Relaxed structures: Mn2PtNi5

A uniaxial stress strained Mn2PtNi5 along [100]. Positive strain is tensile. The atoms and the rest of the lattice relaxed, so that the only stress is the imposed one.

Mn2PtNi5 (P4/mmm), -1% uniaxial strain along [100], spin-polarized, relaxed in PBEsol (VASP):
{"group": "Pmmm", "cell": {"a": 3.555, "b": 3.605, "c": 7.137}, "sites": [["Mn", "1a", 0, 0, 0], ["Mn", "1c", 0, 0, 0.5], ["Ni", "1h", 0.5, 0.5, 0.5], ["Ni", "2r", 0, 0.5, 0.2605], ["Ni", "2s", 0.5, 0, 0.2598], ["Pt", "1f", 0.5, 0.5, 0]]}

Mn2PtNi5 (P4/mmm), -2% uniaxial strain along [100], spin-polarized, relaxed in PBEsol (VASP):
{"group": "Pmmm", "cell": {"a": 3.519, "b": 3.619, "c": 7.165}, "sites": [["Mn", "1a", 0, 0, 0], ["Mn", "1c", 0, 0, 0.5], ["Ni", "1h", 0.5, 0.5, 0.5], ["Ni", "2r", 0, 0.5, 0.2608], ["Ni", "2s", 0.5, 0, 0.2593], ["Pt", "1f", 0.5, 0.5, 0]]}

Mn2PtNi5 (P4/mmm), -3% uniaxial strain along [100], spin-polarized, relaxed in PBEsol (VASP):
{"group": "Pmmm", "cell": {"a": 3.484, "b": 3.634, "c": 7.194}, "sites": [["Mn", "1a", 0, 0, 0], ["Mn", "1c", 0, 0, 0.5], ["Ni", "1h", 0.5, 0.5, 0.5], ["Ni", "2r", 0, 0.5, 0.261], ["Ni", "2s", 0.5, 0, 0.2589], ["Pt", "1f", 0.5, 0.5, 0]]}

Mn2PtNi5 (P4/mmm), -3% uniaxial strain along [100], other dimensions held, spin-polarized, relaxed in PBEsol (VASP):
{"group": "Pmmm", "cell": {"a": 3.484, "b": 3.591, "c": 7.111}, "sites": [["Mn", "1a", 0, 0, 0], ["Mn", "1c", 0, 0, 0.5], ["Ni", "1h", 0.5, 0.5, 0.5], ["Ni", "2r", 0, 0.5, 0.2611], ["Ni", "2s", 0.5, 0, 0.2595], ["Pt", "1f", 0.5, 0.5, 0]]}
